Relaxed structures: TiO2

Biaxial strain was applied to TiO2 in the (001) plane. Positive strain is tensile. The atoms and the rest of the lattice relaxed, so that the only stress is the imposed one.

TiO2 (C2/m), -3% biaxial strain in the (001) plane, relaxed in LDA (Quantum ESPRESSO):
{"group": "C2/m", "cell": {"a": 11.714, "b": 3.593, "c": 6.637, "beta": 106.42}, "sites": [["O", "4i", 0.0607, 0, 0.3798], ["O", "4i", 0.1262, 0, 0.9986], ["O", "4i", 0.1398, 0.5, 0.7116], ["O", "4i", 0.2332, 0.5, 0.3445], ["Ti", "4i", 0.101, 0, 0.7117], ["Ti", "4i", 0.1896, 0, 0.272]]}

TiO2 (C2/m), -1.5% biaxial strain in the (001) plane, relaxed in LDA (Quantum ESPRESSO):
{"group": "C2/m", "cell": {"a": 11.895, "b": 3.649, "c": 6.546, "beta": 106.69}, "sites": [["O", "4i", 0.0594, 0, 0.3747], ["O", "4i", 0.1306, 0, 0.0021], ["O", "4i", 0.1386, 0.5, 0.7078], ["O", "4i", 0.2352, 0.5, 0.3486], ["Ti", "4i", 0.1012, 0, 0.7105], ["Ti", "4i", 0.1929, 0, 0.2802]]}

TiO2 (C2/m), +1.5% biaxial strain in the (001) plane, relaxed in LDA (Quantum ESPRESSO):
{"group": "C2/m", "cell": {"a": 12.258, "b": 3.76, "c": 6.417, "beta": 107.22}, "sites": [["O", "4i", 0.0579, 0, 0.3672], ["O", "4i", 0.1363, 0, 0.004], ["O", "4i", 0.1383, 0.5, 0.7024], ["O", "4i", 0.2377, 0.5, 0.3503], ["Ti", "4i", 0.1006, 0, 0.7051], ["Ti", "4i", 0.1979, 0, 0.2887]]}

TiO2 (C2/m), +3% biaxial strain in the (001) plane, relaxed in LDA (Quantum ESPRESSO):
{"group": "C2/m", "cell": {"a": 12.439, "b": 3.816, "c": 6.362, "beta": 107.45}, "sites": [["O", "4i", 0.0573, 0, 0.3649], ["O", "4i", 0.1382, 0, 0.0044], ["O", "4i", 0.1386, 0.5, 0.7007], ["O", "4i", 0.2389, 0.5, 0.3505], ["Ti", "4i", 0.0996, 0, 0.702], ["Ti", "4i", 0.2009, 0, 0.2914]]}

TiO2 (C2/m), +3% biaxial strain in the (001) plane, other dimensions held, relaxed in LDA (Quantum ESPRESSO):
{"group": "C2/m", "cell": {"a": 12.439, "b": 3.816, "c": 6.494, "beta": 107.43}, "sites": [["O", "4i", 0.0571, 0, 0.367], ["O", "4i", 0.1386, 0, 0.0044], ["O", "4i", 0.1395, 0.5, 0.7022], ["O", "4i", 0.2386, 0.5, 0.3508], ["Ti", "4i", 0.1004, 0, 0.7047], ["Ti", "4i", 0.1987, 0, 0.2883]]}
